Relaxed structures: Ni2GeO4

In Ni2GeO4, one Ni atom in 8 was replaced by Pd, Sb or Au. All runs used one cell of 28 atoms, in which the atoms and the lattice relaxed.

Pd substituting for Ni in Ni2GeO4 (Fd-3m), 1 in 8, spin-polarized, relaxed in r2SCAN:
{"group": "P2/m", "cell": {"a": 5.844, "b": 5.884, "c": 8.274, "beta": 90.67}, "sites": [["Ge", "2m", 0.252, 0, 0.1195], ["Ge", "2n", 0.2564, 0.5, 0.3718], ["Ni", "1b", 0, 0.5, 0], ["Ni", "1e", 0.5, 0.5, 0], ["Ni", "1g", 0.5, 0, 0.5], ["Ni", "4o", 0.2511, 0.2515, 0.7516], ["O", "2m", 0.0024, 0, 0.765], ["O", "2m", 0.4999, 0, 0.7514], ["O", "2n", 0.0017, 0.5, 0.25], ["O", "2n", 0.4978, 0.5, 0.7543], ["O", "4o", 0.2519, 0.2521, 0.999], ["O", "4o", 0.2644, 0.2594, 0.501], ["Pd", "1c", 0, 0, 0.5]]}

Pd substituting for Ni in Ni2GeO4 (Fd-3m), 1 in 8, spin-polarized, relaxed in PBEsol:
{"group": "P2/m", "cell": {"a": 5.824, "b": 5.867, "c": 8.256, "beta": 90.72}, "sites": [["Ge", "2m", 0.2514, 0, 0.1193], ["Ge", "2n", 0.256, 0.5, 0.3718], ["Ni", "1b", 0, 0.5, 0], ["Ni", "1e", 0.5, 0.5, 0], ["Ni", "1g", 0.5, 0, 0.5], ["Ni", "4o", 0.2521, 0.2516, 0.7523], ["O", "2m", 0.0054, 0, 0.7628], ["O", "2m", 0.4973, 0, 0.7498], ["O", "2n", 0.0017, 0.5, 0.7516], ["O", "2n", 0.4953, 0.5, 0.7559], ["O", "4o", 0.252, 0.2555, 0.9978], ["O", "4o", 0.2627, 0.2556, 0.5026], ["Pd", "1c", 0, 0, 0.5]]}

Sb substituting for Ni in Ni2GeO4 (Fd-3m), 1 in 8, spin-polarized, relaxed in r2SCAN:
{"group": "P2/m", "cell": {"a": 5.905, "b": 5.954, "c": 8.37, "beta": 90.96}, "sites": [["Ge", "2m", 0.2565, 0, 0.1151], ["Ge", "2n", 0.2597, 0.5, 0.365], ["Ni", "1b", 0, 0.5, 0], ["Ni", "1e", 0.5, 0.5, 0], ["Ni", "1g", 0.5, 0, 0.5], ["Ni", "4o", 0.2541, 0.2523, 0.7557], ["O", "2m", 0.0019, 0, 0.2298], ["O", "2m", 0.4999, 0, 0.2481], ["O", "2n", 0.001, 0.5, 0.249], ["O", "2n", 0.4956, 0.5, 0.7569], ["O", "4o", 0.2531, 0.2529, 0.9997], ["O", "4o", 0.267, 0.2646, 0.4983], ["Sb", "1c", 0, 0, 0.5]]}

Sb substituting for Ni in Ni2GeO4 (Fd-3m), 1 in 8, spin-polarized, relaxed in PBEsol:
{"group": "P2/m", "cell": {"a": 5.889, "b": 5.94, "c": 8.326, "beta": 91.31}, "sites": [["Ge", "2m", 0.2574, 0, 0.1137], ["Ge", "2n", 0.2616, 0.5, 0.3644], ["Ni", "1b", 0, 0.5, 0], ["Ni", "1e", 0.5, 0.5, 0], ["Ni", "1g", 0.5, 0, 0.5], ["Ni", "4o", 0.253, 0.2522, 0.7547], ["O", "2m", 0.0004, 0, 0.2287], ["O", "2m", 0.4954, 0, 0.7508], ["O", "2n", 0.0007, 0.5, 0.7523], ["O", "2n", 0.4916, 0.5, 0.7584], ["O", "4o", 0.2532, 0.2568, 0.9975], ["O", "4o", 0.2695, 0.2632, 0.4995], ["Sb", "1c", 0, 0, 0.5]]}

Au substituting for Ni in Ni2GeO4 (Fd-3m), 1 in 8, spin-polarized, relaxed in r2SCAN:
{"group": "P2/m", "cell": {"a": 5.835, "b": 5.863, "c": 8.426, "beta": 91.21}, "sites": [["Au", "1c", 0, 0, 0.5], ["Ge", "2m", 0.2515, 0, 0.1124], ["Ge", "2n", 0.2571, 0.5, 0.3688], ["Ni", "1b", 0, 0.5, 0], ["Ni", "1e", 0.5, 0.5, 0], ["Ni", "1g", 0.5, 0, 0.5], ["Ni", "4o", 0.2506, 0.2493, 0.7555], ["O", "2m", 0.0099, 0, 0.7909], ["O", "2m", 0.4961, 0, 0.2482], ["O", "2n", 0.002, 0.5, 0.2489], ["O", "2n", 0.4973, 0.5, 0.7521], ["O", "4o", 0.2572, 0.2568, 0.9976], ["O", "4o", 0.2642, 0.2605, 0.5009]]}

Au substituting for Ni in Ni2GeO4 (Fd-3m), 1 in 8, spin-polarized, relaxed in PBEsol:
{"group": "P2/m", "cell": {"a": 5.812, "b": 5.858, "c": 8.397, "beta": 91.37}, "sites": [["Au", "1c", 0, 0, 0.5], ["Ge", "2m", 0.2511, 0, 0.1112], ["Ge", "2n", 0.2588, 0.5, 0.3692], ["Ni", "1b", 0, 0.5, 0], ["Ni", "1e", 0.5, 0.5, 0], ["Ni", "1g", 0.5, 0, 0.5], ["Ni", "4o", 0.2506, 0.2495, 0.7556], ["O", "2m", 0.0143, 0, 0.7929], ["O", "2m", 0.499, 0, 0.2493], ["O", "2n", 0.0001, 0.5, 0.7526], ["O", "2n", 0.4936, 0.5, 0.7544], ["O", "4o", 0.2573, 0.2606, 0.9962], ["O", "4o", 0.2646, 0.258, 0.5031]]}
